Relaxed structures: Ba3ZrTi2O9

In Ba3ZrTi2O9, every Ti atom was replaced by Sn or Hf. Each began in the structure of Ba3ZrTi2O9, and the atoms and the lattice relaxed within its symmetry.

Ba3ZrSn2O9 (Cmmm), held on the lattice of Ba3ZrTi2O9, relaxed in PBE (VASP):
{"group": "Cmmm", "cell": {"a": 5.788, "b": 17.36, "c": 4.123}, "sites": [["Ba", "2c", 0, 0.5, 0.5], ["Ba", "4j", 0, 0.1679, 0.5], ["O", "2d", 0, 0, 0.5], ["O", "4e", 0.25, 0.25, 0], ["O", "4j", 0, 0.3331, 0.5], ["O", "8p", 0.2485, 0.4161, 0], ["Sn", "4i", 0, 0.3331, 0], ["Zr", "2a", 0, 0, 0]]}
